Crystal record: TaHf2S3Se3 (Cm)

TaHf2S3Se3 was built from TaPt2S3Se3 (Cm; itself made from PtSe2 by substitution) by replacing Pt by Hf.

The geometry is from r2SCAN+rVV10 (VASP, 450 eV cutoff) under symmetry constraints. Single-point runs followed with the hybrid HSE06 (VASP). Values from rev-vdW-DF2 (VASP) follow a separate relaxation.

Computing times, on virtual CPUs of a shared AMD EPYC server
Method | k-points | One run
r2SCAN+rVV10 (VASP) | 9×9×4 | 5.2 min on 16 CPUs
rev-vdW-DF2 (VASP) | 9×9×4 | 2.4 min on 12 CPUs
mBEEF (VASP) | 9×9×4 | 7 min on 6 CPUs
HSE06 (VASP) | 10×10×4 | 4.1 h on 16 CPUs
One run is the wall time to compute the 9-atom cell from scratch, at fixed geometry with those k-points, plus any analysis of its bands, orbitals and charges, which differs between methods. HSE06 (VASP) takes its exact exchange from every second k-point along each axis.

The formation energy's elemental references include the S8 molecule. HSE06 tends to make a metal's bands too wide and its moments too large, so a GGA is often nearer to measurement. The density of states is a broadened average over interpolated bands, and can be 20% or more from the value at the Fermi level itself.

The crystal is monoclinic (Cm). Its primitive cell in JSON:
{"lattice_angstrom": [[-1.8339, -1.7937, -6.555], [-1.8339, 1.7937, -6.555], [8.7647, 0.0, 0.2918]], "species": ["S", "S", "S", "Se", "Se", "Se", "Ta", "Hf", "Hf"], "fractional": [[0.6942, 0.6942, 0.6309], [0.2975, 0.2975, 0.3627], [0.3636, 0.3636, 0.9648], [0.9775, 0.9775, 0.6896], [0.0235, 0.0235, 0.3142], [0.6484, 0.6484, 0.0356], [0.6673, 0.6673, 0.3387], [0.9981, 0.9981, 0.0007], [0.3298, 0.3298, 0.6627]]}

Property | Method and value
Formation energy (eV/atom) | r2SCAN+rVV10 gives −1.474, rev-vdW-DF2 gives −1.329
Volume per atom (Å³) | r2SCAN+rVV10 gives 22.69, rev-vdW-DF2 gives 22.30
Density of states at E_F (states/eV per atom) | r2SCAN+rVV10 gives 0.32, HSE06 gives 0.24, rev-vdW-DF2 gives 0.32

It has no band gap in r2SCAN+rVV10, and the states at the Fermi level are mainly Ta d and Hf d. It has none in HSE06 either.